Computed properties of MgMnNi2C (P4/mmm)

This crystal was built from MgFeNi2C (P4/mmm) by replacing Fe by Mn.

Structure relaxed by PBEsol in our DFT code. Also run on that structure: MVS (VASP). Relaxed separately: the machine-learned potential PET-OMat-S and r2SCAN (our DFT code).

Computing times, on virtual CPUs of a shared Intel Xeon server
Method | k-points | One run
PBEsol (our DFT code) | 10×10×10 | 82 s on 1 CPU
r2SCAN (our DFT code) | 10×10×10 | 60 s on 1 CPU
MVS (VASP) | 10×10×10 | not given
PET-OMat-S | n/a | under 1 s on 1 CPU
PBEsol+DMFT (w2dynamics) | 16×16×16 | not given
One run is the wall time to compute the 5-atom cell from scratch, at fixed geometry with those k-points, plus any analysis of its bands, orbitals and charges, which differs between methods. DMFT's k-points and times are for primitive cells, which can have fewer atoms, and one run covers its bands and all the iterations of its loop.

The formation energy's elemental references include diamond-cubic C and antiferromagnetic fcc Mn. MVS is the meta-GGA “made very simple”, a forerunner of SCAN. The density of states is a broadened average over interpolated bands, and can be 20% or more from the value at the Fermi level itself. Bulk MgMnNi2C was computed with parallel spins. At its relaxed geometry under PBEsol, the lower of two antiparallel starts ends about 55 meV per magnetic atom lower, so the moment, gap and stability given are not the ground state's.

The crystal is tetragonal (P4/mmm). Its primitive cell in POSCAR format:
MgMnNi2C
1.0
3.8151 0 0
0 0 -3.8151
0 3.7463 0
C Mg Mn Ni
1 1 1 2
Direct
0.5 0.5 0.5
0 0 0
0.5 0.5 0
0 0.5 0.5
0.5 0 0.5

Formation energy (eV/atom): PBEsol gives −0.108, PET-OMat-S gives −0.120
Spin moment per atom (μB): PBEsol gives 0.27, r2SCAN gives 0.53, MVS gives 0.46
Volume per atom (Å³): PBEsol gives 10.91, PET-OMat-S gives 11.20
Bulk modulus (GPa): PBEsol gives 186, PET-OMat-S gives 155
Density of states at E_F (states/eV per atom): PBEsol gives 0.55, r2SCAN gives 0.65, MVS gives 0.80
Shear modulus (GPa): PBEsol gives 94, PET-OMat-S gives 89

It has no band gap in PBEsol, and the states at the Fermi level are mainly Ni d and Mn d. The hybrid HSE06 in our DFT code has no result, as its electronic state failed the program's own checks. The hybrid HSE06 in the program VASP has no result, as it failed a test of convergence. Dynamical mean-field theory (PBEsol+DMFT in w2dynamics; U = 6 eV and J = 0.76 eV on Mn d; U = 8.5 eV and J = 0.93 eV on Ni d) describes the paramagnet at 600 K. Such results depend on U and J. The paramagnet is a metal whose quasiparticles are damped, so its mass enhancement is rough. It has a mass enhancement of 3.8 and unscreened d moments of up to 1.9 μB.

At 0 K, PBEsol finds no imaginary vibration at the zone centre.